Computed properties of MgLaScCd (F-43m)

MgLaScCd was modelled from MgLaScIn (F-43m) by replacing In by Cd.

The geometry is from r2SCAN (our DFT code, 500 eV cutoff) under symmetry constraints. Single-point runs followed with LDA+SOC (GPAW). Values from the hybrid HSE06 (our DFT code) and PBEsol (our DFT code) follow a separate relaxation.

Computing times, on virtual CPUs of a shared Intel Xeon server
Method | k-points | One run
r2SCAN (our DFT code) | 9×9×9 | 6.8 min on 1 CPU
r2SCAN (GPAW) | 9×9×9 | not given
PBEsol (our DFT code) | 9×9×9 | 64 s on 1 CPU
LDA+SOC (GPAW) | 9×9×9 | not given
r2SCAN+D3(BJ) (our DFT code) | 9×9×9 | 46 s on 1 CPU
TM (VASP) | 9×9×9 | not given
HSE06 (our DFT code) | 7×7×7 | 86 s on 4 CPUs
One run is the wall time to compute the 4-atom cell from scratch, at fixed geometry with those k-points, plus any analysis of its bands, orbitals and charges, which differs between methods.

The Fermi velocity is from interpolated bands, which at times puts it 10 to 20% too low. HSE06 tends to make a metal's bands too wide and its moments too large, so a GGA is often nearer to measurement. The density of states is a broadened average over interpolated bands, and can be 20% or more from the value at the Fermi level itself.

Cubic, F-43m (No. 216), with a = 7.535 Å
Mg 4a (0, 0, 0)
Sc 4d (1/4, 1/4, 3/4)
Cd 4b (0, 0, 1/2)
La 4c (1/4, 1/4, 1/4)

At 0 K, r2SCAN finds no imaginary vibration at the zone centre.

Property | r2SCAN | HSE06 | PBEsol | LDA+SOC
Formation energy (eV/atom) | −0.188 | −0.212 | −0.156 | n/a
Volume per atom (Å³) | 26.73 | 26.86 | 25.60 | n/a
Bulk modulus (GPa) | n/a | 49 | 51 | n/a
Density of states at E_F (states/eV per atom) | 1.12 | 0.86 | 1.22 | 1.28
Shear modulus (GPa) | n/a | 26 | 22 | n/a
Debye temperature from elasticity (K) | n/a | 255 | 230 | n/a
Highest phonon at Γ (cm⁻¹) | 211 | 211 | 213 | n/a
Mean Fermi velocity (10⁵ m/s) | 2.7 | 3.2 | 2.5 | 2.3

It has no band gap in r2SCAN. It has none in HSE06 either. The machine-learned potential SevenNet-0 disagrees on the highest TO phonon at Γ, giving 151 cm⁻¹.